Computed properties of CdSnHg2S4 (P4/mmm)

CdSnHg2S4 was modelled from PbHgTe2 (P4/mmm; itself made from PbTe by substitution) by replacing Pb by Sn, then making a 1 + 1 superlattice of Sn and Cd (001) planes, then replacing Te by S.

The geometry is from PBEsol (VASP, 450 eV cutoff) under symmetry constraints. Values from the machine-learned potential MACE-MPA-0 follow a separate relaxation.

Computing times, on virtual CPUs of a shared server
Method | k-points | One run
PBEsol (VASP) | 10×10×4 | 3.1 min on 1 CPU
MS2 (VASP) | 10×10×4 | 6.1 min on 4 CPUs
MACE-MPA-0 | n/a | under 1 s on 1 CPU
One run is the wall time to compute the 8-atom cell from scratch, at fixed geometry with those k-points, plus any analysis of its bands, orbitals and charges, which differs between methods.

A machine-learned potential finds that this structure, once disturbed, distorts and gains at least 14 meV per atom. The density of states is a broadened average over interpolated bands, and can be 20% or more from the value at the Fermi level itself. The formation energy's elemental references include the S8 molecule.

data_CdSnHg2S4
_symmetry_space_group_name_H-M 'P4/mmm'
_symmetry_Int_Tables_number 123
_cell_length_a 3.898
_cell_length_b 3.898
_cell_length_c 11.02
_cell_angle_alpha 90
_cell_angle_beta 90
_cell_angle_gamma 90
loop_
_atom_site_label
_atom_site_fract_x
_atom_site_fract_y
_atom_site_fract_z
S1 0 0 0
S2 0 0 0.5
S3 0.5 0.5 0.2462
Hg1 0 0 0.2437
Cd1 0.5 0.5 0
Sn1 0.5 0.5 0.5

Formation energy (eV/atom): PBEsol gives −0.289, MACE-MPA-0 gives −0.215
Volume per atom (Å³): PBEsol gives 20.93, MACE-MPA-0 gives 22.34
Bulk modulus (GPa): MACE-MPA-0 gives 60
Density of states at E_F (states/eV per atom): PBEsol gives 0.20

It has no band gap in PBEsol.

At 0 K, MACE-MPA-0 finds it unstable, with imaginary vibration in a supercell of 32 atoms (down to 138i cm⁻¹).